Relaxed structures: UCo2Si2

One point defect at a time was put into UCo2Si2: Co-on-Si antisite; U vacancy; H interstitial. The perfect cell has 30 atoms. In each cell the atoms and the lattice relaxed.

A neutral Co-on-Si antisite in UCo2Si2 (Fmmm), 30-atom cell, spin-polarized, relaxed in PBEsol:
30
Lattice="-7.5996 0.0032 0 -1.8975 -5.7044 4.7836 1.8975 5.7044 4.7836" pbc="T T T"
U -3.8 0.002 0.004
Co -3.796 -1.911 2.349
Co -3.803 1.914 2.349
Co -7.602 -1.871 2.387
Co -5.725 0.011 2.355
Co -1.874 -0.008 2.355
Co 0.002 1.874 2.387
Si -3.8 0.002 3.483
Si -3.818 -3.772 3.611
Si -7.58 -3.732 3.621
Si 0 0 3.634
Si -0.02 3.735 3.621
Si -3.781 3.775 3.611
U -5.625 -1.81 4.87
U -1.973 -1.818 4.865
U -5.626 1.821 4.865
U -1.974 1.813 4.87
Co -3.8 0.002 5.679
Si -7.611 -3.768 5.954
Si -3.785 -3.802 5.971
Si 0 0 6.036
Si -3.814 3.806 5.971
Si 0.012 3.771 5.954
Co -7.6 -1.904 7.218
Co -3.795 -1.875 7.162
Co -5.668 0.017 7.217
Co -1.932 -0.014 7.217
Co -3.804 1.878 7.162
Co 0 1.907 7.218
U 0 0 9.513

A neutral H interstitial in UCo2Si2 (Fmmm), 30-atom cell, spin-polarized, relaxed in PBEsol:
31
Lattice="-7.8029 0.0026 -0.0003 -1.9486 -5.8225 4.6578 1.949 5.8226 4.6582" pbc="T T T"
U -3.861 0.006 0.059
U -0.041 0.005 0.05
Co -7.803 -1.911 2.314
Co -3.901 -1.93 2.339
Co -1.953 0.003 2.347
Co -3.906 1.917 2.31
Co 0.003 1.943 2.341
Co -5.851 0.008 2.361
Si -3.903 -3.871 3.5
Si -7.797 -3.824 3.48
Si -3.9 0.004 3.504
Si -0.001 0.007 3.504
Si -3.905 3.835 3.476
Si 0.001 3.881 3.502
U -5.852 -1.93 4.682
U -1.949 -1.936 4.671
U -5.851 1.942 4.684
U -1.951 1.947 4.672
Si -7.81 -3.878 5.842
Si -3.897 3.889 5.845
Si -3.892 -3.861 5.855
Si -3.88 0.007 5.853
Si -0.019 0.003 5.857
Si -0.007 3.873 5.854
Co -7.804 -1.943 7.007
Co -3.898 -1.929 7.015
Co -5.848 0.011 6.957
Co -1.953 0.003 7.015
Co -3.904 1.949 7.007
Co 0.003 1.945 7.016
H -5.851 -0.004 8.548

A neutral H interstitial in UCo2Si2 (Fmmm), 30-atom cell, spin-polarized, relaxed in r2SCAN (doubtful):
31
Lattice="-7.9948 -0.0004 0 -1.999 -5.979 4.6283 1.999 5.98 4.6296" pbc="T T T"
U -3.954 0.007 0.041
U -0.041 0.008 0.047
Co -7.998 -1.966 2.312
Co -3.994 -1.984 2.329
Co -5.992 0.009 2.329
Co -2.001 0.003 2.339
Co -4.002 1.97 2.306
Co 0.005 2.006 2.33
Si -3.996 -3.975 3.434
Si -7.995 -3.923 3.418
Si -3.999 0.002 3.438
Si 0.003 0.013 3.437
Si -3.999 3.934 3.412
Si 0.003 3.99 3.436
U -5.996 -1.984 4.647
U -1.999 -1.985 4.647
U -5.996 1.998 4.644
U -1.998 2.001 4.647
Si -8 -3.978 5.85
Si -3.992 -3.971 5.86
Si -3.987 0.007 5.856
Si -0.011 0.008 5.856
Si -3.994 3.987 5.857
Si -0.003 3.988 5.862
Co -5.993 0.015 6.942
Co -7.998 -1.99 6.96
Co -3.995 -1.977 6.971
Co -2.003 0.004 6.967
Co -4.003 1.992 6.967
Co 0.008 2 6.965
H -6.005 -0.076 8.495
